Relaxed structures: TaMoCo2

The amount of Pd in TaMoCo2 was varied, by putting it in place of one Co atom in cells of 32, 16 and 8 atoms. In each cell the atoms and the lattice relaxed.

Pd substituting for Co in TaMoCo2 (Cmmm), 6.25% Pd, relaxed in PBEsol (VASP):
{"group": "C2/m", "cell": {"a": 10.708, "b": 10.791, "c": 9.059, "beta": 126.21}, "sites": [["Co", "2a", 0, 0, 0], ["Co", "2b", 0, 0.5, 0], ["Co", "2c", 0, 0, 0.5], ["Co", "4e", 0.25, 0.25, 0], ["Co", "4f", 0.25, 0.25, 0.5], ["Co", "4g", 0, 0.2517, 0], ["Co", "4h", 0, 0.2503, 0.5], ["Co", "4i", 0.2487, 0.5, 0.9971], ["Co", "4i", 0.25, 0, 0.4997], ["Mo", "8j", 0.0001, 0.124, 0.2518], ["Mo", "8j", 0.0012, 0.3716, 0.7574], ["Pd", "2d", 0, 0.5, 0.5], ["Ta", "8j", 0.2436, 0.1272, 0.2428], ["Ta", "8j", 0.2477, 0.1241, 0.7479]]}

Pd substituting for Co in TaMoCo2 (Cmmm), 12.5% Pd, relaxed in PBEsol (VASP):
{"group": "C2/m", "cell": {"a": 10.714, "b": 5.396, "c": 9.118, "beta": 125.92}, "sites": [["Co", "2b", 0, 0.5, 0], ["Co", "2c", 0, 0, 0.5], ["Co", "2d", 0, 0.5, 0.5], ["Co", "4i", 0.2486, 0.5, 0.0005], ["Co", "4i", 0.2489, 0, 0.4976], ["Mo", "8j", 0.0011, 0.255, 0.2558], ["Pd", "2a", 0, 0, 0], ["Ta", "8j", 0.2458, 0.2473, 0.7445]]}

Pd substituting for Co in TaMoCo2 (Cmmm), 25% Pd, relaxed in PBEsol (VASP):
8
Lattice="2.6976 2.6837 3.7746 2.6976 -2.6837 -3.7746 2.6976 2.6773 -3.7699" pbc="T T T"
Mo 4.046 -0.003 -3.772
Pd 2.698 -1.342 -1.887
Co 2.698 1.339 -1.885
Co 5.395 1.339 -1.885
Ta 1.349 0 0
Ta 4.046 0 0
Mo 4.046 2.681 0.002
Co 2.698 1.342 1.887
